Relaxed structures: Hf2WTaO8

Biaxial strain was applied to Hf2WTaO8 in the (001) plane. Positive strain is tensile. Indices refer to the conventional cell of the ordered crystal (Cmmm). The atoms and the rest of the lattice relaxed, so that the only stress is the imposed one.

Hf2WTaO8 (Cmmm), -1% biaxial strain in the (001) plane, relaxed in LDA (VASP):
{"group": "Cmmm", "cell": {"a": 6.653, "b": 6.795, "c": 6.169}, "sites": [["Hf", "4l", 0, 0.5, 0.2515], ["O", "4g", 0.2014, 0.5, 0], ["O", "4h", 0.2023, 0.5, 0.5], ["O", "8n", 0, 0.1979, 0.2477], ["Ta", "2a", 0, 0, 0], ["W", "2d", 0, 0, 0.5]]}

Hf2WTaO8 (Cmmm), -2% biaxial strain in the (001) plane, relaxed in LDA (VASP):
{"group": "Cmmm", "cell": {"a": 6.586, "b": 6.726, "c": 6.237}, "sites": [["Hf", "4l", 0, 0.5, 0.2518], ["O", "4g", 0.2001, 0.5, 0], ["O", "4h", 0.2011, 0.5, 0.5], ["O", "8n", 0, 0.1963, 0.2469], ["Ta", "2a", 0, 0, 0], ["W", "2d", 0, 0, 0.5]]}

Hf2WTaO8 (Cmmm), -3% biaxial strain in the (001) plane, relaxed in LDA (VASP):
{"group": "Cmmm", "cell": {"a": 6.518, "b": 6.657, "c": 6.31}, "sites": [["Hf", "4l", 0, 0.5, 0.2522], ["O", "4g", 0.1986, 0.5, 0], ["O", "4h", 0.1999, 0.5, 0.5], ["O", "8n", 0, 0.1946, 0.2457], ["Ta", "2a", 0, 0, 0], ["W", "2d", 0, 0, 0.5]]}

Hf2WTaO8 (Cmmm), -3% biaxial strain in the (001) plane, other dimensions held, relaxed in LDA (VASP):
{"group": "Cmmm", "cell": {"a": 6.518, "b": 6.657, "c": 6.105}, "sites": [["Hf", "4l", 0, 0.5, 0.2516], ["O", "4g", 0.2011, 0.5, 0], ["O", "4h", 0.2022, 0.5, 0.5], ["O", "8n", 0, 0.1981, 0.2482], ["Ta", "2a", 0, 0, 0], ["W", "2d", 0, 0, 0.5]]}
